Crystal record: NbCo4Pt (F-43m)

The starting structure is a calculated one from the Alexandria database (agm001173153).

How was it computed?
We optimised the atoms and lattice with plane-wave PBEsol in VASP, keeping the symmetry. We then ran the hybrid HSE06 (our DFT code) on the result. For comparison we relaxed it with the machine-learned potential PET-OMat-S.

Computing times, on virtual CPUs of a shared AMD EPYC server
Method | k-points | One run
PBEsol (VASP) | 10×10×10 | not given
r2SCAN (our DFT code) | 10×10×10 | 2 min on 1 CPU
HSE06 (our DFT code) | 8×8×8 | 70 s on 8 CPUs
PET-OMat-S | n/a | under 1 s on 1 CPU
PBEsol+DMFT (w2dynamics) | 14×14×14 | not given
One run is the wall time to compute the 6-atom cell from scratch, at fixed geometry with those k-points, plus any analysis of its bands, orbitals and charges, which differs between methods. DMFT's k-points and times are for primitive cells, which can have fewer atoms, and one run covers its bands and all the iterations of its loop.

The orbital moments come from the runs for the magnetic anisotropy, which add spin-orbit coupling to each method's collinear density on a finer k-mesh than the one listed (in the first method, 12×12×12), with the spins along a cube axis. The element is Co. Such a moment is a mean over its atoms, is positive along an atom's spin, and counts only what lies near the atom, in a way that differs between programs. In tests, PBEsol's were about right for Ni, but 25 to 40% below the measured ones for Fe and Co. HSE06 tends to make a metal's bands too wide and its moments too large, so a GGA is often nearer to measurement. Bulk NbCo4Pt was computed with parallel spins. At its relaxed geometry under PBEsol, one antiparallel start ends about 40 meV per magnetic atom higher, and no other order was tried.

Where are the atoms?
Cubic, F-43m (No. 216), with a = 6.602 Å
Co 16e (0.124, 0.124, 0.624)
Nb 4a (0, 0, 0)
Pt 4c (1/4, 1/4, 1/4)

What is known of its stability?
At 0 K, PBEsol finds no imaginary vibration at the zone centre.

What does the calculation predict?
Property | PBEsol | HSE06 | PET-OMat-S
Formation energy (eV/atom) | −0.236 | n/a | −0.219
Spin moment per atom (μB) | 0.74 | 1.15 | n/a
Volume per atom (Å³) | 11.99 | n/a | 12.59
Orbital moment of the most magnetic element (μB) | 0.051 | n/a | n/a

It has no band gap in PBEsol, and the states at the Fermi level are mainly Co d. It has none in HSE06 either. Dynamical mean-field theory (PBEsol+DMFT in w2dynamics; U = 7.3 eV and J = 0.88 eV on Co d; U = 3 eV and J = 0.48 eV on Nb d) describes the paramagnet at 600 K. Such results depend on U and J. The paramagnet is a Fermi liquid. It has a mass enhancement of 1.8 and no large unscreened d moment.